Relaxed structures: SnC

In SnC, a fraction x of the Sn atoms was replaced by Si. Every composition used one cell of 8 atoms with 4 of these sites, and the atoms and the lattice relaxed.

SnC (F-43m), relaxed in PBEsol+D3(BJ) (SIESTA):
{"group": "F-43m", "cell": {"a": 5.041}, "sites": [["C", "4c", 0.25, 0.25, 0.25], ["Sn", "4a", 0, 0, 0]]}

Sn3SiC4 (P-43m), relaxed in LAK (VASP):
{"group": "P-43m", "cell": {"a": 4.91}, "sites": [["C", "4e", 0.2288, 0.2288, 0.2288], ["Si", "1a", 0, 0, 0], ["Sn", "3c", 0, 0.5, 0.5]]}

Sn3SiC4 (P-43m), relaxed in PBEsol+D3(BJ) (SIESTA):
{"group": "P-43m", "cell": {"a": 4.858}, "sites": [["C", "4e", 0.2293, 0.2293, 0.2293], ["Si", "1a", 0, 0, 0], ["Sn", "3c", 0, 0.5, 0.5]]}

SnSiC2 (P-4m2), relaxed in r2SCAN (VASP):
{"group": "P-4m2", "cell": {"a": 3.306, "c": 4.737}, "sites": [["C", "2g", 0, 0.5, 0.7897], ["Si", "1a", 0, 0, 0], ["Sn", "1c", 0.5, 0.5, 0.5]]}

SnSiC2 (P-4m2), relaxed in LAK (VASP):
{"group": "P-4m2", "cell": {"a": 3.326, "c": 4.777}, "sites": [["C", "2g", 0, 0.5, 0.7898], ["Si", "1a", 0, 0, 0], ["Sn", "1c", 0.5, 0.5, 0.5]]}

SnSiC2 (P-4m2), relaxed in PBEsol+D3(BJ) (SIESTA):
{"group": "P-4m2", "cell": {"a": 3.305, "c": 4.705}, "sites": [["C", "2g", 0, 0.5, 0.7897], ["Si", "1a", 0, 0, 0], ["Sn", "1c", 0.5, 0.5, 0.5]]}

SnSi3C4 (P-43m), relaxed in LAK (VASP):
{"group": "P-43m", "cell": {"a": 4.548}, "sites": [["C", "4e", 0.2687, 0.2687, 0.2687], ["Si", "3c", 0, 0.5, 0.5], ["Sn", "1a", 0, 0, 0]]}

SnSi3C4 (P-43m), relaxed in PBEsol+D3(BJ) (SIESTA):
{"group": "P-43m", "cell": {"a": 4.517}, "sites": [["C", "4e", 0.2687, 0.2687, 0.2687], ["Si", "3c", 0, 0.5, 0.5], ["Sn", "1a", 0, 0, 0]]}

SiC (F-43m), relaxed in PBEsol+D3(BJ) (SIESTA):
{"group": "F-43m", "cell": {"a": 4.353}, "sites": [["C", "4c", 0.25, 0.25, 0.25], ["Si", "4a", 0, 0, 0]]}
